Computed properties of Nb3Fe3Ga2C2 (P-4m2)

Nb3Fe3Ga2C2 was built from Cr3Fe3Ga2C2 (P-4m2; itself made from Mn3GaN by substitution) by replacing Cr by Nb.

How was it computed?
Structure relaxed by PBE in the program Quantum ESPRESSO. Relaxed separately: the machine-learned potential MACE-MPA-0.

Computing times, on virtual CPUs of a shared server
Method | k-points | One run
PBE (Quantum ESPRESSO) | 9×9×4 | 3 min on 16 CPUs
MACE-MPA-0 | n/a | under 1 s on 1 CPU
One run is the wall time to compute the 10-atom cell from scratch, at fixed geometry with those k-points, plus any analysis of its bands, orbitals and charges, which differs between methods.

A machine-learned potential finds that this structure, once disturbed, distorts and gains at least 25 meV per atom. The density of states is a broadened average over interpolated bands, and can be 20% or more from the value at the Fermi level itself. The formation energy's elemental references include diamond-cubic C. The spins were started parallel, and another order may lie lower.

Where are the atoms?
The crystal is tetragonal (P-4m2). Its primitive cell in extended XYZ format, in Å:
10
Lattice="4.0949 0 0 0 4.0949 0 0 0 8.0983" pbc="T T T"
C 2.047 2.047 2.125
C 2.047 2.047 5.973
Nb 2.047 0 2.212
Nb 2.047 2.047 0
Nb 0 2.047 5.886
Fe 0 2.047 2.335
Fe 2.047 0 5.763
Fe 2.047 2.047 4.049
Ga 0 0 0
Ga 0 0 4.049

What does the calculation predict?
Property | PBE | MACE-MPA-0
Formation energy (eV/atom) | −0.121 | −0.138
Spin moment per atom (μB) | 0.55 | n/a
Volume per atom (Å³) | 13.58 | 13.33
Bulk modulus (GPa) | n/a | 192
Density of states at E_F (states/eV per atom) | 0.71 | n/a

It has no band gap in PBE, and the states at the Fermi level are mainly Fe d and Nb d.

What is known of its stability?
At 0 K, MACE-MPA-0 finds it unstable, with imaginary vibration in a supercell of 40 atoms (down to 70i cm⁻¹).